Relaxed structures: PbSnHgTe3

In PbSnHgTe3, every Hg atom was replaced by Mg, Zn or Cd. Each began in the structure of PbSnHgTe3, and the atoms and the lattice relaxed within its symmetry.

PbSnHgTe3 (Imm2), unstable to distortion according to a learned potential, relaxed in PBEsol (GPAW):
{"group": "Imm2", "cell": {"a": 4.44, "b": 6.226, "c": 13.128}, "sites": [["Hg", "2b", 0, 0.5, 0.3361], ["Pb", "2b", 0, 0.5, 0.0017], ["Sn", "2b", 0, 0.5, 0.6647], ["Te", "2a", 0, 0, 0.3269], ["Te", "2a", 0, 0, 0.6742], ["Te", "2a", 0, 0, 0.9964]]}
